Relaxed structures: W3MoSi8

The amount of In in W3MoSi8 was varied, by putting it in place of one Si atom (site 1 of 4) in cells of 24 and 12 atoms. In each cell the atoms and the lattice relaxed.

In substituting for Si (site 1 of 4) in W3MoSi8 (P2/m), 6.25% In, relaxed in PBEsol:
24
Lattice="-0.0053 -4.5713 4.5511 -0.0053 -4.5713 -4.5511 7.906 4.5998 0" pbc="T T T"
Si 1.314 -4.569 -2.278
W 0.003 -2.283 -2.268
Si 2.632 -2.302 -2.292
Si 6.571 0.027 -2.27
Mo 3.914 -4.601 -2.21
Si 5.283 -2.23 -2.23
W 1.876 -8.004 0
Si 0.646 -5.726 0
Si 3.25 -5.656 0
W 5.968 -5.625 0
W 1.975 -3.407 0
Si 4.606 -3.427 0
Si 7.241 -3.403 0
W 5.972 -1.188 0
Si 0.65 -1.14 0
Si 3.281 -1.135 0
In 4.622 1.184 0
Si 7.309 1.187 0
Mo 3.914 -4.601 2.21
Si 5.283 -2.23 2.23
Si 1.314 -4.569 2.278
W 0.003 -2.283 2.268
Si 2.632 -2.302 2.292
Si 6.571 0.027 2.27

In substituting for Si (site 1 of 4) in W3MoSi8 (P2/m), 12.5% In, relaxed in PBEsol:
12
Lattice="0.0267 4.6269 0 0 0 4.5608 8.0029 0.066 0" pbc="T T T"
W 1.92 1.166 0
In 4.681 1.23 0
Si 7.398 1.226 0
Si 0.686 3.466 0
Si 3.277 3.539 0
W 6.146 3.521 0
Si 6.643 0.077 2.28
W 0.03 2.313 2.28
Si 2.692 2.279 2.28
Si 5.417 2.448 2.28
Si 1.35 4.622 2.28
Mo 3.948 4.551 2.28
